Relaxed structures: ZrTi3Si8

Biaxial strain was applied to ZrTi3Si8 in the (001) plane. Positive strain is tensile. Indices refer to the conventional cell of the ordered crystal (C222). The atoms and the rest of the lattice relaxed, so that the only stress is the imposed one.

ZrTi3Si8 (C222), relaxed in LDA (CP2K):
{"group": "C222", "cell": {"a": 8.266, "b": 8.552, "c": 4.809}, "sites": [["Si", "4e", 0.1704, 0, 0], ["Si", "4f", 0.1576, 0.5, 0.5], ["Si", "8l", 0.0884, 0.2558, 0.2429], ["Ti", "2b", 0, 0.5, 0], ["Ti", "4k", 0.25, 0.25, 0.7483], ["Zr", "2d", 0, 0, 0.5]]}

ZrTi3Si8 (C222), +0.5% biaxial strain in the (001) plane, relaxed in PBE (Quantum ESPRESSO):
{"group": "C222", "cell": {"a": 8.435, "b": 8.723, "c": 4.874}, "sites": [["Si", "4e", 0.1688, 0, 0], ["Si", "4f", 0.1565, 0.5, 0.5], ["Si", "8l", 0.09, 0.2555, 0.2432], ["Ti", "2b", 0, 0.5, 0], ["Ti", "4k", 0.25, 0.25, 0.7481], ["Zr", "2d", 0, 0, 0.5]]}

ZrTi3Si8 (C222), +1% biaxial strain in the (001) plane, relaxed in PBE (Quantum ESPRESSO):
{"group": "C222", "cell": {"a": 8.477, "b": 8.766, "c": 4.867}, "sites": [["Si", "4e", 0.169, 0, 0], ["Si", "4f", 0.1563, 0.5, 0.5], ["Si", "8l", 0.0902, 0.2555, 0.2434], ["Ti", "2b", 0, 0.5, 0], ["Ti", "4k", 0.25, 0.25, 0.7481], ["Zr", "2d", 0, 0, 0.5]]}

ZrTi3Si8 (C222), +1.5% biaxial strain in the (001) plane, relaxed in PBE (Quantum ESPRESSO):
{"group": "C222", "cell": {"a": 8.519, "b": 8.809, "c": 4.859}, "sites": [["Si", "4e", 0.1693, 0, 0], ["Si", "4f", 0.1561, 0.5, 0.5], ["Si", "8l", 0.0904, 0.2555, 0.2435], ["Ti", "2b", 0, 0.5, 0], ["Ti", "4k", 0.25, 0.25, 0.748], ["Zr", "2d", 0, 0, 0.5]]}

ZrTi3Si8 (C222), +1.5% biaxial strain in the (001) plane, relaxed in LDA (CP2K):
{"group": "C222", "cell": {"a": 8.39, "b": 8.681, "c": 4.783}, "sites": [["Si", "4e", 0.171, 0, 0], ["Si", "4f", 0.1571, 0.5, 0.5], ["Si", "8l", 0.089, 0.2559, 0.2434], ["Ti", "2b", 0, 0.5, 0], ["Ti", "4k", 0.25, 0.25, 0.7482], ["Zr", "2d", 0, 0, 0.5]]}

ZrTi3Si8 (C222), +1.5% biaxial strain in the (001) plane, other dimensions held, relaxed in PBE (Quantum ESPRESSO):
{"group": "C222", "cell": {"a": 8.519, "b": 8.809, "c": 4.883}, "sites": [["Si", "4e", 0.1688, 0, 0], ["Si", "4f", 0.1561, 0.5, 0.5], ["Si", "8l", 0.0904, 0.2555, 0.2435], ["Ti", "2b", 0, 0.5, 0], ["Ti", "4k", 0.25, 0.25, 0.7481], ["Zr", "2d", 0, 0, 0.5]]}
